Relaxed structures: NiTeSe

A uniaxial stress strained NiTeSe along [0001]. Positive strain is tensile. The atoms and the rest of the lattice relaxed, so that the only stress is the imposed one.

NiTeSe (P3m1), relaxed in PW91 (GPAW):
{"group": "P3m1", "cell": {"a": 3.745, "c": 5.09}, "sites": [["Ni", "1a", 0, 0, 0.9872], ["Se", "1c", "2/3", "1/3", 0.7584], ["Te", "1b", "1/3", "2/3", 0.2544]]}

NiTeSe (P3m1), relaxed in PBE (SIESTA):
{"group": "P3m1", "cell": {"a": 3.769, "c": 5.187}, "sites": [["Ni", "1a", 0, 0, 0.9857], ["Se", "1c", "2/3", "1/3", 0.7578], ["Te", "1b", "1/3", "2/3", 0.2565]]}

NiTeSe (P3m1), -1% uniaxial strain along [0001], relaxed in PBEsol (VASP):
{"group": "P3m1", "cell": {"a": 3.703, "c": 4.856}, "sites": [["Ni", "1a", 0, 0, 0.9855], ["Se", "1c", "2/3", "1/3", 0.7512], ["Te", "1b", "1/3", "2/3", 0.2634]]}

NiTeSe (P3m1), -1% uniaxial strain along [0001], relaxed in PW91 (GPAW):
{"group": "P3m1", "cell": {"a": 3.752, "c": 5.039}, "sites": [["Ni", "1a", 0, 0, 0.9872], ["Se", "1c", "2/3", "1/3", 0.7568], ["Te", "1b", "1/3", "2/3", 0.256]]}

NiTeSe (P3m1), -1% uniaxial strain along [0001], relaxed in PBE (SIESTA):
{"group": "P3m1", "cell": {"a": 3.775, "c": 5.136}, "sites": [["Ni", "1a", 0, 0, 0.9856], ["Se", "1c", "2/3", "1/3", 0.7562], ["Te", "1b", "1/3", "2/3", 0.2582]]}

NiTeSe (P3m1), +1% uniaxial strain along [0001], relaxed in PBEsol (VASP):
{"group": "P3m1", "cell": {"a": 3.688, "c": 4.954}, "sites": [["Ni", "1a", 0, 0, 0.9855], ["Se", "1c", "2/3", "1/3", 0.7536], ["Te", "1b", "1/3", "2/3", 0.2609]]}

NiTeSe (P3m1), +1% uniaxial strain along [0001], relaxed in PW91 (GPAW):
{"group": "P3m1", "cell": {"a": 3.74, "c": 5.141}, "sites": [["Ni", "1a", 0, 0, 0.9871], ["Se", "1c", "2/3", "1/3", 0.7601], ["Te", "1b", "1/3", "2/3", 0.2527]]}

NiTeSe (P3m1), +1% uniaxial strain along [0001], relaxed in PBE (SIESTA):
{"group": "P3m1", "cell": {"a": 3.761, "c": 5.24}, "sites": [["Ni", "1a", 0, 0, 0.9857], ["Se", "1c", "2/3", "1/3", 0.7587], ["Te", "1b", "1/3", "2/3", 0.2555]]}

NiTeSe (P3m1), +2% uniaxial strain along [0001], relaxed in PBEsol (VASP):
{"group": "P3m1", "cell": {"a": 3.682, "c": 5.003}, "sites": [["Ni", "1a", 0, 0, 0.9855], ["Se", "1c", "2/3", "1/3", 0.755], ["Te", "1b", "1/3", "2/3", 0.2595]]}

NiTeSe (P3m1), +2% uniaxial strain along [0001], relaxed in PW91 (GPAW):
{"group": "P3m1", "cell": {"a": 3.734, "c": 5.192}, "sites": [["Ni", "1a", 0, 0, 0.9871], ["Se", "1c", "2/3", "1/3", 0.7619], ["Te", "1b", "1/3", "2/3", 0.2509]]}

NiTeSe (P3m1), +2% uniaxial strain along [0001], relaxed in PBE (SIESTA):
{"group": "P3m1", "cell": {"a": 3.756, "c": 5.291}, "sites": [["Ni", "1a", 0, 0, 0.9858], ["Se", "1c", "2/3", "1/3", 0.7605], ["Te", "1b", "1/3", "2/3", 0.2538]]}

NiTeSe (P3m1), +2% uniaxial strain along [0001], other dimensions held, relaxed in PBEsol (VASP):
{"group": "P3m1", "cell": {"a": 3.695, "c": 5.003}, "sites": [["Ni", "1a", 0, 0, 0.9856], ["Se", "1c", "2/3", "1/3", 0.756], ["Te", "1b", "1/3", "2/3", 0.2584]]}

NiTeSe (P3m1), +2% uniaxial strain along [0001], other dimensions held, relaxed in PW91 (GPAW):
{"group": "P3m1", "cell": {"a": 3.746, "c": 5.192}, "sites": [["Ni", "1a", 0, 0, 0.9872], ["Se", "1c", "2/3", "1/3", 0.7627], ["Te", "1b", "1/3", "2/3", 0.2501]]}

NiTeSe (P3m1), +2% uniaxial strain along [0001], other dimensions held, relaxed in PBE (SIESTA):
{"group": "P3m1", "cell": {"a": 3.77, "c": 5.291}, "sites": [["Ni", "1a", 0, 0, 0.9858], ["Se", "1c", "2/3", "1/3", 0.7615], ["Te", "1b", "1/3", "2/3", 0.2527]]}
